Relaxed structures: KLiZnS2

In KLiZnS2, every K atom was replaced by Na, Ag or In. Each began in the structure of KLiZnS2, and the atoms and the lattice relaxed within its symmetry.

AgLiZnS2 (I-4m2), held on the lattice of KLiZnS2, relaxed in PBEsol (VASP):
{"group": "I-4m2", "cell": {"a": 3.908, "c": 13.077}, "sites": [["Ag", "2a", 0, 0, 0], ["Li", "2c", 0, 0.5, 0.25], ["S", "4e", 0, 0, 0.3588], ["Zn", "2d", 0, 0.5, 0.75]]}
